Relaxed structures: Pt5Ni

In Pt5Ni, a fraction x of the Ni atoms was replaced by Pd. Every composition used one cell of 12 atoms with 2 of these sites, and the atoms and the lattice relaxed.

Pt5Ni (Pm), spin-polarized, relaxed in PBEsol:
{"group": "Pm", "cell": {"a": 2.713, "b": 4.564, "c": 7.148, "beta": 100.93}, "sites": [["Ni", "1a", 0.9995, 0, 0.9991], ["Pt", "1a", 0.3398, 0, 0.6793], ["Pt", "1a", 0.6595, 0, 0.3188], ["Pt", "1b", 0.1117, 0.5, 0.2233], ["Pt", "1b", 0.4477, 0.5, 0.8952], ["Pt", "1b", 0.779, 0.5, 0.5587]]}

Pt10NiPd (Cm), spin-polarized, relaxed in r2SCAN (doubtful):
{"group": "Cm", "cell": {"a": 5.458, "b": 9.342, "c": 7.236, "beta": 101.06}, "sites": [["Ni", "2a", 0.4972, 0, 0.9957], ["Pd", "2a", 0.4974, 0.5, 0.9973], ["Pt", "2a", 0.1652, 0.5, 0.6698], ["Pt", "2a", 0.169, 0, 0.6743], ["Pt", "2a", 0.3229, 0.5, 0.3214], ["Pt", "2a", 0.3313, 0, 0.3269], ["Pt", "4b", 0.1133, 0.2493, 0.4439], ["Pt", "4b", 0.2797, 0.2492, 0.1103], ["Pt", "4b", 0.4469, 0.2459, 0.7787]]}

Pt5Pd (P2/m), relaxed in PBEsol:
{"group": "P2/m", "cell": {"a": 2.711, "b": 4.722, "c": 7.204, "beta": 100.74}, "sites": [["Pd", "1g", 0.5, 0, 0.5], ["Pt", "1f", 0, 0.5, 0.5], ["Pt", "2m", 0.1659, 0, 0.8325], ["Pt", "2n", 0.3348, 0.5, 0.1686]]}

Pt5Pd (P2/m), relaxed in HSE06:
{"group": "P2/m", "cell": {"a": 2.723, "b": 4.734, "c": 7.205, "beta": 100.8}, "sites": [["Pd", "1g", 0.5, 0, 0.5], ["Pt", "1f", 0, 0.5, 0.5], ["Pt", "2m", 0.1658, 0, 0.8325], ["Pt", "2n", 0.335, 0.5, 0.1686]]}
